Computed properties of HfGa7 (Fm-3m)

The starting structure is a calculated one from the Alexandria database (agm005547821).

We optimised the atoms and lattice with plane-wave r2SCAN in our DFT code, keeping the symmetry. For comparison we relaxed it with the hybrid HSE06 (our DFT code), PBEsol (our DFT code) and the machine-learned potential PET-OMat-S.

Computing times, on virtual CPUs of a shared AMD EPYC server
Method | k-points | One run
r2SCAN (our DFT code) | 8×8×8 | 41 s on 1 CPU
PBEsol (our DFT code) | 8×8×8 | 24 s on 1 CPU
r2SCAN+SOC (our DFT code) | 8×8×8 | 66 s on 1 CPU
OFR2 (VASP) | 8×8×8 | not given
HSE06 (our DFT code) | 7×7×7 | 33 s on 8 CPUs
PET-OMat-S | n/a | under 1 s on 1 CPU
One run is the wall time to compute the 8-atom cell from scratch, at fixed geometry with those k-points, plus any analysis of its bands, orbitals and charges, which differs between methods.

HSE06 tends to make a metal's bands too wide and its moments too large, so a GGA is often nearer to measurement. The density of states is a broadened average over interpolated bands, and can be 20% or more from the value at the Fermi level itself.

Property | r2SCAN | HSE06 | PBEsol | PET-OMat-S
Formation energy (eV/atom) | −0.073 | −0.118 | −0.160 | −0.140
Volume per atom (Å³) | 17.39 | 17.77 | 17.18 | 18.08
Bulk modulus (GPa) | n/a | 78 | 82 | n/a
Density of states at E_F (states/eV per atom) | 0.44 | 0.43 | 0.47 | n/a
Highest phonon at Γ (cm⁻¹) | n/a | 194 | 196 | 205

It has no band gap in r2SCAN, and the states at the Fermi level are mainly Ga p and Hf d. It has none in HSE06 either.

At 0 K, PBEsol finds an imaginary vibration in a supercell of 64 atoms, which may only come from too few k-points.

data_HfGa7
_symmetry_space_group_name_H-M 'Fm-3m'
_symmetry_Int_Tables_number 225
_cell_length_a 8.225
_cell_length_b 8.225
_cell_length_c 8.225
_cell_angle_alpha 90
_cell_angle_beta 90
_cell_angle_gamma 90
loop_
_atom_site_label
_atom_site_fract_x
_atom_site_fract_y
_atom_site_fract_z
Ga1 0 0 0.5
Ga2 0 0.25 0.25
Hf1 0 0 0